Crystal record: Ba3Sr5Bi8O20 (Pm)

Ba3Sr5Bi8O20 was modelled from Sr2Bi2O5 (Pnma) by replacing 37.5% of the Sr by Ba in an ordered pattern.

VASP relaxed the cell in r2SCAN, with PBE PAW potentials (O, Sr_sv, Ba_sv_GW, Bi_d), a 520 eV cutoff, Gaussian smearing of 0.02 eV. That geometry also served for the hybrid HSE06 (VASP).

Computing times, on virtual CPUs of a shared Intel Xeon server
Method | k-points | One run
r2SCAN (VASP) | 2×3×3 | not given
r2SCAN (GPAW) | 2×3×3 | 30 min on 16 CPUs
HSE06 (VASP) | 1×2×2 | not given
One run is the wall time to compute the 36-atom cell from scratch, at fixed geometry with those k-points, plus any analysis of its bands, orbitals and charges, which differs between methods.

Spin-orbit coupling is left out of the properties listed below, though the crystal holds Bi.

The crystal is monoclinic (Pm). Its primitive cell in POSCAR format:
Ba3Sr5Bi8O20
1.0
14.7246 0 0.0007
0 6.2764 0
0.0004 0 7.861
O Sr Ba Bi
20 5 3 8
Direct
0.2604 0.25 0.6271
0.7461 0.75 0.3725
0.237 0.75 0.13
0.7648 0.25 0.8712
0.082 0.5147 0.3563
0.91 0.4948 0.6325
0.4126 0.4897 0.855
0.5918 0.5104 0.1454
0.5918 0.9896 0.1454
0.4126 0.0103 0.855
0.91 0.0052 0.6325
0.082 0.9853 0.3563
0.0889 0.5156 0.893
0.906 0.4889 0.1179
0.4091 0.4839 0.3922
0.5957 0.5159 0.6071
0.5957 0.9841 0.6071
0.4091 0.0161 0.3922
0.906 0.0111 0.1179
0.0889 0.9844 0.893
0.0496 0.25 0.1233
0.9441 0.75 0.8795
0.4497 0.75 0.6198
0.5549 0.25 0.38
0.9313 0.75 0.3706
0.0653 0.25 0.6263
0.4334 0.75 0.1279
0.5703 0.25 0.872
0.3125 0.25 0.3759
0.6927 0.75 0.6237
0.1855 0.75 0.878
0.8106 0.25 0.1277
0.3183 0.25 0.8743
0.6863 0.75 0.1258
0.1776 0.75 0.3767
0.8171 0.25 0.6188

Its r2SCAN energy of mixing from Sr2Bi2O5 and Ba2Bi2O5 in the Pnma structure is +4 meV/atom.

Band gap (eV): r2SCAN gives 2.69, HSE06 gives 3.29
Formation energy (eV/atom): r2SCAN gives −2.142
Volume per atom (Å³): r2SCAN gives 20.18
Harmonic-mean electron mass (m_e): r2SCAN gives 0.576

In r2SCAN the gap is nearly direct; the valence edge is mainly O p; the conduction edge is mainly Bi p and O p.